Relaxed structures: SiGe

In SiGe, one Si atom in 16 was replaced by In or Sb. All runs used one cell of 32 atoms, in which the atoms and the lattice relaxed.

SiGe (Pmma), relaxed in LDA (VASP):
{"group": "Pmma", "cell": {"a": 3.904, "b": 3.913, "c": 5.525}, "sites": [["Ge", "2e", 0.25, 0, 0.869], ["Si", "2f", 0.25, 0.5, 0.6195]]}

SiGe (Pmma), relaxed in MS-PBEl (VASP):
{"group": "Pmma", "cell": {"a": 3.923, "b": 3.929, "c": 5.566}, "sites": [["Ge", "2e", 0.25, 0, 0.8693], ["Si", "2f", 0.25, 0.5, 0.6199]]}

SiGe (Pmma), relaxed in rev-vdW-DF2 (CP2K):
{"group": "Pmma", "cell": {"a": 3.958, "b": 3.966, "c": 5.605}, "sites": [["Ge", "2e", 0.25, 0, 0.8681], ["Si", "2f", 0.25, 0.5, 0.6185]]}

In substituting for Si in SiGe (Pmma), 1 in 16, relaxed in r2SCAN (VASP):
{"group": "Fmm2", "cell": {"a": 15.789, "b": 15.807, "c": 11.147}, "sites": [["Ge", "8d", 0.1232, 0, 0.2483], ["Ge", "8d", 0.1323, 0, 0.7544], ["Ge", "16e", 0.1256, 0.249, 0.7456], ["Ge", "16e", 0.1256, 0.1268, 0.3759], ["Ge", "16e", 0.1265, 0.1255, 0.8796], ["In", "4a", 0, 0, 0.62], ["Si", "4a", 0, 0, 0.1222], ["Si", "8b", 0.25, 0.25, 0.1222], ["Si", "8c", 0, 0.123, 0.0024], ["Si", "8c", 0, 0.1342, 0.4953], ["Si", "8c", 0, 0.2469, 0.1212], ["Si", "8d", 0.2477, 0, 0.1241], ["Si", "16e", 0.2492, 0.1255, 0.5044]]}

In substituting for Si in SiGe (Pmma), 1 in 16, relaxed in PBEsol (GPAW):
{"group": "Fmm2", "cell": {"a": 15.813, "b": 15.814, "c": 11.162}, "sites": [["Ge", "8d", 0.1232, 0, 0.2484], ["Ge", "8d", 0.1316, 0, 0.7537], ["Ge", "16e", 0.1256, 0.2489, 0.7456], ["Ge", "16e", 0.1256, 0.1268, 0.3759], ["Ge", "16e", 0.1265, 0.1254, 0.8797], ["In", "4a", 0, 0, 0.6199], ["Si", "4a", 0, 0, 0.1222], ["Si", "8b", 0.25, 0.25, 0.1219], ["Si", "8c", 0, 0.123, 0.0025], ["Si", "8c", 0, 0.1339, 0.4958], ["Si", "8c", 0, 0.2469, 0.1212], ["Si", "8d", 0.2477, 0, 0.124], ["Si", "16e", 0.2492, 0.1254, 0.5045]]}

In substituting for Si in SiGe (Pmma), 1 in 16, relaxed in MS2 (VASP):
{"group": "Fmm2", "cell": {"a": 15.806, "b": 15.806, "c": 11.153}, "sites": [["Ge", "8c", 0, 0.1231, 0.3768], ["Ge", "8c", 0, 0.1325, 0.8707], ["Ge", "16e", 0.1257, 0.1264, 0.7452], ["Ge", "16e", 0.1268, 0.1257, 0.2489], ["Ge", "16e", 0.249, 0.1256, 0.8798], ["In", "4a", 0, 0, 0.0039], ["Si", "4a", 0, 0, 0.5031], ["Si", "8b", 0.25, 0.25, 0.0033], ["Si", "8c", 0, 0.2476, 0.5017], ["Si", "8d", 0.1228, 0, 0.6222], ["Si", "8d", 0.1346, 0, 0.1292], ["Si", "8d", 0.2465, 0, 0.5043], ["Si", "16e", 0.1255, 0.2492, 0.1203]]}

In substituting for Si in SiGe (Pmma), 1 in 16, relaxed in MS-PBEl (VASP):
{"group": "Fmm2", "cell": {"a": 15.817, "b": 15.838, "c": 11.18}, "sites": [["Ge", "8d", 0.1239, 0, 0.2478], ["Ge", "8d", 0.1332, 0, 0.7564], ["Ge", "16e", 0.1251, 0.1272, 0.375], ["Ge", "16e", 0.1253, 0.2482, 0.7447], ["Ge", "16e", 0.1257, 0.1264, 0.8806], ["In", "4a", 0, 0, 0.6233], ["Si", "4a", 0, 0, 0.1231], ["Si", "8b", 0.25, 0.25, 0.1221], ["Si", "8c", 0, 0.1231, 0.0035], ["Si", "8c", 0, 0.1334, 0.4953], ["Si", "8c", 0, 0.2475, 0.1205], ["Si", "8d", 0.2482, 0, 0.1231], ["Si", "16e", 0.2489, 0.1258, 0.5037]]}

In substituting for Si in SiGe (Pmma), 1 in 16, relaxed in rev-vdW-DF2 (CP2K):
{"group": "Fmm2", "cell": {"a": 15.96, "b": 15.961, "c": 11.278}, "sites": [["Ge", "8c", 0, 0.123, 0.3772], ["Ge", "8c", 0, 0.132, 0.8717], ["Ge", "16e", 0.1253, 0.1266, 0.7447], ["Ge", "16e", 0.127, 0.1257, 0.2484], ["Ge", "16e", 0.2489, 0.1257, 0.8801], ["In", "4a", 0, 0, 0.0062], ["Si", "4a", 0, 0, 0.5032], ["Si", "8b", 0.25, 0.25, 0.0035], ["Si", "8c", 0, 0.2476, 0.5012], ["Si", "8d", 0.1229, 0, 0.6221], ["Si", "8d", 0.1347, 0, 0.1292], ["Si", "8d", 0.2466, 0, 0.5043], ["Si", "16e", 0.1255, 0.2492, 0.1199]]}

Sb substituting for Si in SiGe (Pmma), 1 in 16, relaxed in r2SCAN (VASP):
{"group": "Fmm2", "cell": {"a": 15.756, "b": 15.762, "c": 11.171}, "sites": [["Ge", "8c", 0, 0.1238, 0.7536], ["Ge", "8c", 0, 0.1364, 0.2416], ["Ge", "16e", 0.1257, 0.1269, 0.6245], ["Ge", "16e", 0.1274, 0.1257, 0.119], ["Ge", "16e", 0.2496, 0.1256, 0.2546], ["Sb", "4a", 0, 0, 0.3769], ["Si", "4a", 0, 0, 0.8783], ["Si", "8b", 0.25, 0.25, 0.3781], ["Si", "8c", 0, 0.2473, 0.8795], ["Si", "8d", 0.1238, 0, 0.9967], ["Si", "8d", 0.1354, 0, 0.5076], ["Si", "8d", 0.2473, 0, 0.8772], ["Si", "16e", 0.1257, 0.2495, 0.4959]]}

Sb substituting for Si in SiGe (Pmma), 1 in 16, relaxed in LDA (VASP):
{"group": "Fmm2", "cell": {"a": 15.694, "b": 15.709, "c": 11.132}, "sites": [["Ge", "8c", 0, 0.1238, 0.7537], ["Ge", "8c", 0, 0.1365, 0.2416], ["Ge", "16e", 0.1256, 0.127, 0.6245], ["Ge", "16e", 0.1276, 0.1256, 0.1189], ["Ge", "16e", 0.2497, 0.1256, 0.2547], ["Sb", "4a", 0, 0, 0.377], ["Si", "4a", 0, 0, 0.8784], ["Si", "8b", 0.25, 0.25, 0.3782], ["Si", "8c", 0, 0.2473, 0.8799], ["Si", "8d", 0.1238, 0, 0.9965], ["Si", "8d", 0.1355, 0, 0.5075], ["Si", "8d", 0.2472, 0, 0.8771], ["Si", "16e", 0.1257, 0.2495, 0.4958]]}

Sb substituting for Si in SiGe (Pmma), 1 in 16, relaxed in MS2 (VASP):
{"group": "Fmm2", "cell": {"a": 15.75, "b": 15.78, "c": 11.18}, "sites": [["Ge", "8c", 0, 0.1238, 0.7538], ["Ge", "8c", 0, 0.1364, 0.2418], ["Ge", "16e", 0.1257, 0.1269, 0.6243], ["Ge", "16e", 0.1276, 0.1256, 0.1189], ["Ge", "16e", 0.2497, 0.1255, 0.2549], ["Sb", "4a", 0, 0, 0.3765], ["Si", "4a", 0, 0, 0.8786], ["Si", "8b", 0.25, 0.25, 0.3784], ["Si", "8c", 0, 0.2473, 0.88], ["Si", "8d", 0.1237, 0, 0.9963], ["Si", "8d", 0.1351, 0, 0.507], ["Si", "8d", 0.2473, 0, 0.8777], ["Si", "16e", 0.1258, 0.2496, 0.4956]]}

Sb substituting for Si in SiGe (Pmma), 1 in 16, relaxed in MS-PBEl (VASP):
{"group": "Fmm2", "cell": {"a": 15.784, "b": 15.787, "c": 11.199}, "sites": [["Ge", "8d", 0.1245, 0, 0.6221], ["Ge", "8d", 0.1361, 0, 0.1339], ["Ge", "16e", 0.1251, 0.2482, 0.1198], ["Ge", "16e", 0.1252, 0.1271, 0.2567], ["Ge", "16e", 0.126, 0.1268, 0.7496], ["Sb", "4a", 0, 0, 0.9982], ["Si", "4a", 0, 0, 0.4984], ["Si", "8b", 0.25, 0.25, 0.4969], ["Si", "8c", 0, 0.1235, 0.3795], ["Si", "8c", 0, 0.1352, 0.8674], ["Si", "8c", 0, 0.2477, 0.4974], ["Si", "8d", 0.2478, 0, 0.4954], ["Si", "16e", 0.2491, 0.1259, 0.8785]]}

Sb substituting for Si in SiGe (Pmma), 1 in 16, relaxed in rev-vdW-DF2 (CP2K):
{"group": "Fmm2", "cell": {"a": 15.953, "b": 15.953, "c": 11.298}, "sites": [["Ge", "8d", 0.1235, 0, 0.6209], ["Ge", "8d", 0.1375, 0, 0.1338], ["Ge", "16e", 0.1256, 0.2497, 0.1197], ["Ge", "16e", 0.1257, 0.1277, 0.2565], ["Ge", "16e", 0.127, 0.1258, 0.7507], ["Sb", "4a", 0, 0, 0.9983], ["Si", "4a", 0, 0, 0.4961], ["Si", "8b", 0.25, 0.25, 0.4964], ["Si", "8c", 0, 0.1236, 0.3789], ["Si", "8c", 0, 0.1359, 0.8675], ["Si", "8c", 0, 0.247, 0.497], ["Si", "8d", 0.247, 0, 0.4947], ["Si", "16e", 0.2496, 0.1259, 0.8798]]}
